Relaxed structures: CsAg2In2As3

Biaxial strain was applied to CsAg2In2As3 in the (001) plane. Positive strain is tensile. The atoms and the rest of the lattice relaxed, so that the only stress is the imposed one.

CsAg2In2As3 (P-4m2), -0.75% biaxial strain in the (001) plane, relaxed in PBEsol (VASP):
{"group": "P-4m2", "cell": {"a": 4.381, "c": 10.803}, "sites": [["Ag", "2g", 0, 0.5, 0.1819], ["As", "1a", 0, 0, 0], ["As", "2f", 0.5, 0.5, 0.3076], ["Cs", "1d", 0, 0, 0.5], ["In", "2g", 0, 0.5, 0.843]]}

CsAg2In2As3 (P-4m2), +0.75% biaxial strain in the (001) plane, relaxed in PBEsol (VASP):
{"group": "P-4m2", "cell": {"a": 4.447, "c": 10.633}, "sites": [["Ag", "2g", 0, 0.5, 0.1825], ["As", "1a", 0, 0, 0], ["As", "2f", 0.5, 0.5, 0.3058], ["Cs", "1d", 0, 0, 0.5], ["In", "2g", 0, 0.5, 0.8446]]}

CsAg2In2As3 (P-4m2), +1.5% biaxial strain in the (001) plane, relaxed in PBEsol (VASP):
{"group": "P-4m2", "cell": {"a": 4.48, "c": 10.537}, "sites": [["Ag", "2g", 0, 0.5, 0.1827], ["As", "1a", 0, 0, 0], ["As", "2f", 0.5, 0.5, 0.3049], ["Cs", "1d", 0, 0, 0.5], ["In", "2g", 0, 0.5, 0.8454]]}

CsAg2In2As3 (P-4m2), +1.5% biaxial strain in the (001) plane, other dimensions held, relaxed in PBEsol (VASP):
{"group": "P-4m2", "cell": {"a": 4.48, "c": 10.728}, "sites": [["Ag", "2g", 0, 0.5, 0.1822], ["As", "1a", 0, 0, 0], ["As", "2f", 0.5, 0.5, 0.3014], ["Cs", "1d", 0, 0, 0.5], ["In", "2g", 0, 0.5, 0.847]]}
